W3Rh (Fm-3m)

This crystal was modelled from Nb3Rh (Fm-3m) by replacing Nb by W.

We optimised the atoms and lattice with plane-wave r2SCAN in our DFT code, keeping the symmetry. For comparison we relaxed it with the hybrid HSE06 (our DFT code).

Computing times, on virtual CPUs of a shared AMD EPYC server
Method | k-points | One run
r2SCAN (our DFT code) | 11×11×11 | 17 s on 1 CPU
MS2 (GPAW) | 11×11×11 | not given
HSE06 (our DFT code) | 9×9×9 | 24 s on 4 CPUs
HISS (our DFT code) | 9×9×9 | 23 s on 4 CPUs
One run is the wall time to compute the 4-atom cell from scratch, at fixed geometry with those k-points, plus any analysis of its bands, orbitals and charges, which differs between methods.

A machine-learned potential finds that this structure, once disturbed, distorts and gains at least 68 meV per atom. The plasma energy is the unscreened one, from the bands' slopes on the Fermi surface, which was sampled on a fine grid of its own, and not on the k-mesh. It is not the plasmon's energy, which is shifted by transitions between bands. Among metals that have been measured, Drude fits to optical data mostly come within 10% of such values for simple and noble metals. They are up to about 40% lower for transition metals and their compounds, and lower still for strongly correlated ones. Spin-orbit coupling can matter with W: in tests on metals with 5d elements, it lowered the plasma energy by 5% typically and 17% at most. The product ρλ of resistivity and mean free path follows from the Fermi surface alone, which was sampled on a fine grid of its own, and not on the k-mesh. It assumes one mean free path λ for all electrons, and gives neither ρ nor λ by itself. The smaller it is, the less resistivity a thin film's or wire's surfaces add. As a guide to real films it is rough: among metals that have been measured, fits to resistivity against thickness match it for some, and are larger for most, at times tenfold. Spin-orbit coupling can matter with W: in tests on W and Pt, it raised ρλ by 10 to 25%. HSE06 tends to make a metal's bands too wide and its moments too large, so a GGA is often nearer to measurement.

Property | r2SCAN | HSE06
Formation energy (eV/atom) | 0.274 | 0.308
Volume per atom (Å³) | 15.50 | 15.39
Drude plasma energy (mean over directions), in eV | 5.47 | n/a
Resistivity times mean free path, ρλ (mean over directions), in 10⁻¹⁶ Ω m² | 6.76 | n/a

It has no band gap in r2SCAN, and the states at the Fermi level are mainly W d and Rh d. It has none in HSE06 or HISS either.

At 0 K, r2SCAN finds it unstable, with imaginary vibration at the zone centre (down to 63i cm⁻¹). In r2SCAN it is unstable against its elements.

The crystal is cubic (Fm-3m). Its primitive cell in fractional coordinates:
a, b, c = 4.443, 4.443, 4.443 Å; α, β, γ = 60°, 60°, 60°
W 0 0 0
W 0.25 0.25 0.25
W 0.75 0.75 0.75
Rh 0.5 0.5 0.5